Crystal record: Ca2ZrTaO6 (Fm-3m)

Ca2ZrTaO6 was derived from BaPuO3 (Pm-3m) by replacing Pu by Ta, then replacing 50% of the Ta by Zr in an ordered pattern, then replacing Ba by Ca.

How was it computed?
The geometry is from r2SCAN (our DFT code, 500 eV cutoff) under symmetry constraints. Values from PBEsol (our DFT code), the hybrid HSEsol+SOC (our DFT code) and the machine-learned potential SevenNet-l3i5 follow a separate relaxation.

Computing times, on virtual CPUs of a shared AMD EPYC server
Method | k-points | One run
r2SCAN (our DFT code) | 8×8×8 | 32 s on 1 CPU
PBEsol (our DFT code) | 8×8×8 | 22 s on 1 CPU
v2-sregTM (VASP) | 8×8×8 | not given
r2SCAN (our DFT code, second run) | 8×8×8 | 36 s on 1 CPU
HSE06 (our DFT code) | 8×8×8 | 26 s on 8 CPUs
HSEsol+SOC (our DFT code) | 8×8×8 | 2.2 min on 16 CPUs
SevenNet-l3i5 | n/a | 1.1 s on 1 CPU
One run is the wall time to compute the 10-atom cell from scratch, at fixed geometry with those k-points, plus any analysis of its bands, orbitals and charges, which differs between methods.

A machine-learned potential finds that this structure, once disturbed, distorts and gains at least 92 meV per atom. HSEsol+SOC tends to make a metal's bands too wide and its moments too large, so a GGA is often nearer to measurement. HSEsol is HSE06's screened hybrid on PBEsol in place of PBE. The density of states is a broadened average over interpolated bands, and can be 20% or more from the value at the Fermi level itself.

What does the calculation predict?
Property | r2SCAN | PBEsol | HSEsol+SOC | SevenNet-l3i5
Formation energy (eV/atom) | −3.204 | −3.021 | n/a | −2.915
Volume per atom (Å³) | 13.30 | 13.18 | 12.98 | 13.70
Density of states at E_F (states/eV per atom) | 0.20 | 0.20 | 0.17 | n/a
Highest phonon at Γ (cm⁻¹) | n/a | 860 | n/a | 835

It has no band gap in r2SCAN, and the states at the Fermi level are mainly Ta d and Zr d. It has none in HSE06 or HSEsol+SOC either.

What is known of its stability?
At 0 K, r2SCAN finds a vibration that is very soft or unstable.

Where are the atoms?
The crystal is cubic, Fm-3m (No. 225), with a = 8.103 Å. Its sites are O 24e (0, 0, 0.255); Ca 8c (1/4, 1/4, 1/4); Zr 4a (0, 0, 0); Ta 4b (0, 0, 1/2).